Relaxed structures: TaNbW2Se8

In TaNbW2Se8, one Se atom in 16 (site 3 of 4) was replaced by As or Bi. All runs used one cell of 24 atoms, in which the atoms and the lattice relaxed.

As substituting for Se (site 3 of 4) in TaNbW2Se8 (Pmm2), 1 in 16, relaxed in r2SCAN+D3(BJ) (VASP):
24
Lattice="-3.3814 0.0094 -5.8407 3.3814 0.0094 -5.8407 0 -12.9379 0.0205" pbc="T T T"
Nb 0 -6.407 -11.595
As 0 -4.716 -9.755
Se 0 -8.186 -9.722
W 0 0.011 -9.742
Ta -1.612 -6.45 -8.726
Ta 1.612 -6.45 -8.726
Se -1.702 -8.146 -6.792
Se 1.702 -8.146 -6.792
Se -1.684 -4.751 -6.812
Se 1.684 -4.751 -6.812
W -1.69 0.001 -6.822
W 1.69 0.001 -6.822
Nb 0 -6.454 -5.881
Se 0 -1.636 -5.851
Se 0 -11.3 -5.826
Se 0 -8.101 -3.86
Se 0 -4.826 -3.858
W 0 -0.003 -3.901
Se -1.688 -11.303 -2.905
Se 1.688 -11.303 -2.905
Se -1.694 -1.641 -2.934
Se 1.694 -1.641 -2.934
Se 0 -11.31 0.012
Se 0 -1.645 -0.008

As substituting for Se (site 3 of 4) in TaNbW2Se8 (Pmm2), 1 in 16, relaxed in PBE+D3(BJ) (VASP):
24
Lattice="-3.3443 0.0033 -5.7877 3.3443 0.0033 -5.7877 0 -12.6785 0.0071" pbc="T T T"
Se 0 -1.666 -11.573
Nb 0 -6.313 -11.529
Se 0 -8.071 -9.642
As 0 -4.557 -9.649
W 0 0.001 -9.649
Ta -1.631 -6.332 -8.68
Ta 1.631 -6.332 -8.68
Se -1.666 -1.668 -8.689
Se 1.666 -1.668 -8.689
Se -1.67 -4.612 -6.752
Se 1.67 -4.612 -6.752
W -1.672 -0.008 -6.755
W 1.672 -0.008 -6.755
Se -1.679 -8.043 -6.747
Se 1.679 -8.043 -6.747
Se 0 -11.024 -5.782
Nb 0 -6.317 -5.804
Se 0 -1.669 -5.791
W 0 -0.01 -3.861
Se 0 -8.029 -3.842
Se 0 -4.638 -3.843
Se -1.67 -11.024 -2.888
Se 1.67 -11.024 -2.888
Se 0 -11.026 0.002

Bi substituting for Se (site 3 of 4) in TaNbW2Se8 (Pmm2), 1 in 16, relaxed in r2SCAN+D3(BJ) (VASP):
24
Lattice="-3.3438 0.0069 -5.7762 3.3438 0.0069 -5.7762 0 -13.3907 0.0154" pbc="T T T"
Se 0 -11.65 -11.536
Nb 0 -6.837 -11.443
W 0 -13.306 -9.613
Se 0 -8.589 -9.601
Bi 0 -4.497 -9.646
Se -1.671 -11.652 -8.65
Se 1.671 -11.652 -8.65
Ta -1.624 -6.865 -8.681
Ta 1.624 -6.865 -8.681
W -1.667 -13.303 -6.722
W 1.667 -13.303 -6.722
Se -1.696 -8.494 -6.733
Se 1.696 -8.494 -6.733
Se -1.655 -5.073 -6.742
Se 1.655 -5.073 -6.742
Se 0 -11.649 -5.762
Nb 0 -6.787 -5.785
Se 0 -1.578 -5.781
W 0 -13.306 -3.843
Se 0 -8.505 -3.82
Se 0 -5.091 -3.842
Se -1.663 -1.567 -2.888
Se 1.663 -1.567 -2.888
Se 0 -1.571 -0.014

Bi substituting for Se (site 3 of 4) in TaNbW2Se8 (Pmm2), 1 in 16, relaxed in PBE+D3(BJ) (VASP):
24
Lattice="-3.3106 0.0029 -5.7283 3.3106 0.0029 -5.7283 0 -13.1429 0.0063" pbc="T T T"
Se 0 -11.389 -11.448
Nb 0 -6.725 -11.403
Bi 0 -4.361 -9.555
W 0 -13.069 -9.541
Se 0 -8.479 -9.538
Se -1.654 -11.39 -8.586
Se 1.654 -11.39 -8.586
Ta -1.626 -6.742 -8.604
Ta 1.626 -6.742 -8.604
W -1.647 -13.062 -6.672
W 1.647 -13.062 -6.672
Se -1.668 -8.409 -6.681
Se 1.668 -8.409 -6.681
Se -1.639 -4.919 -6.683
Se 1.639 -4.919 -6.683
Se 0 -11.381 -5.721
Nb 0 -6.659 -5.736
Se 0 -1.616 -5.729
W 0 -13.063 -3.822
Se 0 -8.414 -3.804
Se 0 -4.93 -3.824
Se -1.644 -1.596 -2.859
Se 1.644 -1.596 -2.859
Se 0 -1.597 -0.014
